Relaxed structures: BaAg2O2

One point defect at a time was put into BaAg2O2: Ba vacancy; Ag vacancy; Ag interstitial. The perfect cell has 30 atoms. Its lattice was held, and the atoms relaxed.

BaAg2O2 (I41/amd), relaxed in r2SCAN+rVV10:
{"group": "I4_1/amd", "origin": 2, "cell": {"a": 5.784, "c": 10.827}, "sites": [["Ag", "8d", 0, 0, 0.5], ["Ba", "4a", 0, 0.25, 0.875], ["O", "8e", 0, 0.25, 0.1126]]}

A neutral Ba vacancy in BaAg2O2 (I41/amd), 30-atom cell, relaxed in r2SCAN:
{"group": "F222", "cell": {"a": 8.281, "b": 10.813, "c": 24.844}, "sites": [["Ag", "16k", 0.1215, 0.0892, 0.455], ["Ag", "16k", 0.1224, 0.1155, 0.1274], ["Ag", "16k", 0.132, 0.1326, 0.7937], ["Ba", "4c", 0.25, 0.25, 0.25], ["Ba", "8g", 0, 0, 0.3264], ["Ba", "8h", 0.25, 0.25, 0.5712], ["O", "8f", 0, 0.2173, 0.5], ["O", "8i", 0.25, 0.006, 0.25], ["O", "16k", 0.0055, 0.2401, 0.3355], ["O", "16k", 0.235, 0.0226, 0.598]]}

A neutral Ba vacancy in BaAg2O2 (I41/amd), 30-atom cell, relaxed in PBEsol:
{"group": "F222", "cell": {"a": 8.216, "b": 10.669, "c": 24.648}, "sites": [["Ag", "16k", 0.1215, 0.0897, 0.4548], ["Ag", "16k", 0.1224, 0.1144, 0.128], ["Ag", "16k", 0.1321, 0.1341, 0.7933], ["Ba", "4c", 0.25, 0.25, 0.25], ["Ba", "8g", 0, 0, 0.3265], ["Ba", "8h", 0.25, 0.25, 0.5703], ["O", "8f", 0, 0.2185, 0.5], ["O", "8i", 0.25, 0.0056, 0.25], ["O", "16k", 0.0062, 0.2398, 0.3356], ["O", "16k", 0.2352, 0.0233, 0.5981]]}

A neutral Ba vacancy in BaAg2O2 (I41/amd), 30-atom cell, relaxed in r2SCAN+rVV10:
{"group": "F222", "cell": {"a": 8.18, "b": 10.827, "c": 24.539}, "sites": [["Ag", "16k", 0.1205, 0.1165, 0.1267], ["Ag", "16k", 0.1228, 0.0893, 0.4552], ["Ag", "16k", 0.133, 0.1331, 0.7938], ["Ba", "4c", 0.25, 0.25, 0.25], ["Ba", "8g", 0, 0, 0.3265], ["Ba", "8h", 0.25, 0.25, 0.5715], ["O", "8f", 0, 0.2187, 0.5], ["O", "8i", 0.25, 0.0072, 0.25], ["O", "16k", 0.0037, 0.2383, 0.3361], ["O", "16k", 0.2385, 0.0233, 0.5978]]}

A neutral Ag vacancy in BaAg2O2 (I41/amd), 30-atom cell, relaxed in r2SCAN:
{"group": "P-1", "cell": {"a": 6.81, "b": 6.81, "c": 13.094, "alpha": 101.09, "beta": 101.09, "gamma": 105.1}, "sites": [["Ag", "1a", 0, 0, 0], ["Ag", "1d", 0.5, 0, 0], ["Ag", "1g", 0, 0.5, 0.5], ["Ag", "2i", 0.156, 0.6591, 0.3307], ["Ag", "2i", 0.329, 0.8354, 0.1668], ["Ag", "2i", 0.3331, 0.3271, 0.1676], ["Ag", "2i", 0.3397, 0.3409, 0.667], ["Ba", "2i", 0.139, 0.8903, 0.7362], ["Ba", "2i", 0.21, 0.4633, 0.9169], ["Ba", "2i", 0.4402, 0.1957, 0.4247], ["O", "2i", 0.0395, 0.3077, 0.0782], ["O", "2i", 0.1078, 0.8814, 0.25], ["O", "2i", 0.2069, 0.4392, 0.4124], ["O", "2i", 0.3376, 0.0483, 0.5947], ["O", "2i", 0.365, 0.641, 0.7484], ["O", "2i", 0.4531, 0.2218, 0.9171]]}

A neutral Ag vacancy in BaAg2O2 (I41/amd), 30-atom cell, relaxed in PBEsol:
{"group": "P-1", "cell": {"a": 6.733, "b": 6.733, "c": 12.991, "alpha": 101.12, "beta": 101.12, "gamma": 104.8}, "sites": [["Ag", "1a", 0, 0, 0], ["Ag", "1b", 0, 0, 0.5], ["Ag", "1d", 0.5, 0, 0], ["Ag", "2i", 0.1811, 0.6817, 0.3348], ["Ag", "2i", 0.3298, 0.3204, 0.672], ["Ag", "2i", 0.3383, 0.8387, 0.1667], ["Ag", "2i", 0.3393, 0.3355, 0.1653], ["Ba", "2i", 0.089, 0.836, 0.7348], ["Ba", "2i", 0.2037, 0.4495, 0.9149], ["Ba", "2i", 0.4867, 0.2328, 0.4213], ["O", "2i", 0.0358, 0.3052, 0.0814], ["O", "2i", 0.1291, 0.9041, 0.2545], ["O", "2i", 0.2431, 0.4572, 0.4067], ["O", "2i", 0.2857, 0.0141, 0.5926], ["O", "2i", 0.3571, 0.6259, 0.7485], ["O", "2i", 0.4694, 0.2395, 0.9285]]}

A neutral Ag vacancy in BaAg2O2 (I41/amd), 30-atom cell, relaxed in r2SCAN+rVV10:
{"group": "P-1", "cell": {"a": 6.785, "b": 6.785, "c": 12.933, "alpha": 100.99, "beta": 100.99, "gamma": 105.86}, "sites": [["Ag", "1a", 0, 0, 0], ["Ag", "1b", 0, 0, 0.5], ["Ag", "1d", 0.5, 0, 0], ["Ag", "2i", 0.1648, 0.671, 0.3349], ["Ag", "2i", 0.3265, 0.3311, 0.6687], ["Ag", "2i", 0.334, 0.8399, 0.1694], ["Ag", "2i", 0.3348, 0.3316, 0.1672], ["Ba", "2i", 0.1045, 0.8523, 0.7379], ["Ba", "2i", 0.2079, 0.4547, 0.9172], ["Ba", "2i", 0.4805, 0.2267, 0.4249], ["O", "2i", 0.032, 0.3049, 0.0832], ["O", "2i", 0.1106, 0.889, 0.2511], ["O", "2i", 0.2391, 0.4505, 0.4066], ["O", "2i", 0.3, 0.0303, 0.585], ["O", "2i", 0.3593, 0.6341, 0.7515], ["O", "2i", 0.4529, 0.2224, 0.9168]]}
